Relaxed structures: WSTe

In WSTe, one S atom in 8 was replaced by N, Cl or As. All runs used one cell of 24 atoms, in which the atoms and the lattice relaxed.

N substituting for S in WSTe (P-6m2), 1 in 8, relaxed in rev-vdW-DF2 (VASP):
{"group": "P3m1", "cell": {"a": 6.63, "c": 13.262}, "sites": [["N", "1a", 0, 0, 0.4206], ["S", "1a", 0, 0, 0.6229], ["S", "3d", 0.0016, 0.5008, 0.3808], ["S", "3d", 0.0026, 0.5013, 0.6079], ["Te", "1c", "2/3", "1/3", 0.1457], ["Te", "1c", "2/3", "1/3", 0.8558], ["Te", "3d", 0.1661, 0.3322, 0.1458], ["Te", "3d", 0.1671, 0.3342, 0.8559], ["W", "1a", 0, 0, 0.0002], ["W", "1c", "2/3", "1/3", 0.4942], ["W", "3d", 0.1562, 0.3125, 0.4954], ["W", "3d", 0.5, 0, 0.0011]]}

Cl substituting for S in WSTe (P-6m2), 1 in 8, relaxed in rev-vdW-DF2 (VASP):
{"group": "P3m1", "cell": {"a": 6.721, "c": 13.266}, "sites": [["Cl", "1a", 0, 0, 0.3811], ["S", "1a", 0, 0, 0.6096], ["S", "3d", 0.002, 0.501, 0.6157], ["S", "3d", 0.5003, 0.0006, 0.3874], ["Te", "1c", "2/3", "1/3", 0.1427], ["Te", "1c", "2/3", "1/3", 0.8566], ["Te", "3d", 0.1666, 0.3333, 0.8567], ["Te", "3d", 0.1668, 0.3335, 0.1422], ["W", "1a", 0, 0, 0.9996], ["W", "1c", "2/3", "1/3", 0.5015], ["W", "3d", 0.172, 0.3441, 0.5013], ["W", "3d", 0.5002, 0.0004, 0.9996]]}

As substituting for S in WSTe (P-6m2), 1 in 8, relaxed in rev-vdW-DF2 (VASP):
{"group": "P3m1", "cell": {"a": 6.696, "c": 13.199}, "sites": [["As", "1a", 0, 0, 0.3725], ["S", "1a", 0, 0, 0.6129], ["S", "3d", 0.001, 0.5005, 0.3859], ["S", "3d", 0.5018, 0.0035, 0.615], ["Te", "1c", "2/3", "1/3", 0.1455], ["Te", "1c", "2/3", "1/3", 0.8563], ["Te", "3d", 0.1665, 0.333, 0.8562], ["Te", "3d", 0.1668, 0.3336, 0.1456], ["W", "1a", 0, 0, 0.0014], ["W", "1c", "2/3", "1/3", 0.4993], ["W", "3d", 0.0001, 0.5001, 0.0008], ["W", "3d", 0.168, 0.336, 0.5005]]}
